Relaxed structures: ZrTiGe2Si2

Biaxial strain was applied to ZrTiGe2Si2 in the (001) plane. Positive strain is tensile. Indices refer to the conventional cell of the ordered crystal (C2). The atoms and the rest of the lattice relaxed, so that the only stress is the imposed one.

ZrTiGe2Si2 (C2), +1% biaxial strain in the (001) plane, relaxed in r2SCAN (VASP):
{"group": "C2", "cell": {"a": 5.104, "b": 8.752, "c": 5.1, "beta": 119.9}, "sites": [["Ge", "2a", 0, 0.1618, 0], ["Ge", "2b", 0, 0.908, 0.5], ["Si", "2a", 0, 0.837, 0], ["Si", "2b", 0, 0.5909, 0.5], ["Ti", "2b", 0, 0.2513, 0.5], ["Zr", "2a", 0, 0.501, 0]]}

ZrTiGe2Si2 (C2), +1% biaxial strain in the (001) plane, relaxed in PBEsol (VASP):
{"group": "C2", "cell": {"a": 5.066, "b": 8.659, "c": 5.08, "beta": 119.8}, "sites": [["Ge", "2a", 0, 0.163, 0], ["Ge", "2b", 0, 0.9099, 0.5], ["Si", "2a", 0, 0.8358, 0], ["Si", "2b", 0, 0.5888, 0.5], ["Ti", "2b", 0, 0.2514, 0.5], ["Zr", "2a", 0, 0.5011, 0]]}

ZrTiGe2Si2 (C2), +2% biaxial strain in the (001) plane, relaxed in r2SCAN (VASP):
{"group": "C2", "cell": {"a": 5.155, "b": 8.839, "c": 5.096, "beta": 120.21}, "sites": [["Ge", "2a", 0, 0.1625, 0], ["Ge", "2b", 0, 0.9085, 0.5], ["Si", "2a", 0, 0.836, 0], ["Si", "2b", 0, 0.5905, 0.5], ["Ti", "2b", 0, 0.2515, 0.5], ["Zr", "2a", 0, 0.5011, 0]]}

ZrTiGe2Si2 (C2), +2% biaxial strain in the (001) plane, relaxed in PBEsol (VASP):
{"group": "C2", "cell": {"a": 5.117, "b": 8.745, "c": 5.077, "beta": 120.1}, "sites": [["Ge", "2a", 0, 0.1637, 0], ["Ge", "2b", 0, 0.9104, 0.5], ["Si", "2a", 0, 0.8349, 0], ["Si", "2b", 0, 0.5885, 0.5], ["Ti", "2b", 0, 0.2516, 0.5], ["Zr", "2a", 0, 0.5011, 0]]}

ZrTiGe2Si2 (C2), +3% biaxial strain in the (001) plane, relaxed in r2SCAN (VASP):
{"group": "C2", "cell": {"a": 5.205, "b": 8.925, "c": 5.095, "beta": 120.56}, "sites": [["Ge", "2a", 0, 0.1634, 0], ["Ge", "2b", 0, 0.9088, 0.5], ["Si", "2a", 0, 0.835, 0], ["Si", "2b", 0, 0.59, 0.5], ["Ti", "2b", 0, 0.2517, 0.5], ["Zr", "2a", 0, 0.5011, 0]]}

ZrTiGe2Si2 (C2), +3% biaxial strain in the (001) plane, relaxed in PBEsol (VASP):
{"group": "C2", "cell": {"a": 5.167, "b": 8.831, "c": 5.076, "beta": 120.43}, "sites": [["Ge", "2a", 0, 0.1644, 0], ["Ge", "2b", 0, 0.9107, 0.5], ["Si", "2a", 0, 0.834, 0], ["Si", "2b", 0, 0.588, 0.5], ["Ti", "2b", 0, 0.2518, 0.5], ["Zr", "2a", 0, 0.5011, 0]]}

ZrTiGe2Si2 (C2), +3% biaxial strain in the (001) plane, other dimensions held, relaxed in r2SCAN (VASP):
{"group": "C2", "cell": {"a": 5.205, "b": 8.925, "c": 5.142, "beta": 120.32}, "sites": [["Ge", "2a", 0, 0.1628, 0], ["Ge", "2b", 0, 0.9085, 0.5], ["Si", "2a", 0, 0.8358, 0], ["Si", "2b", 0, 0.5901, 0.5], ["Ti", "2b", 0, 0.2514, 0.5], ["Zr", "2a", 0, 0.5013, 0]]}

ZrTiGe2Si2 (C2), +3% biaxial strain in the (001) plane, other dimensions held, relaxed in PBEsol (VASP):
{"group": "C2", "cell": {"a": 5.167, "b": 8.831, "c": 5.12, "beta": 120.23}, "sites": [["Ge", "2a", 0, 0.164, 0], ["Ge", "2b", 0, 0.9105, 0.5], ["Si", "2a", 0, 0.8347, 0], ["Si", "2b", 0, 0.588, 0.5], ["Ti", "2b", 0, 0.2515, 0.5], ["Zr", "2a", 0, 0.5013, 0]]}
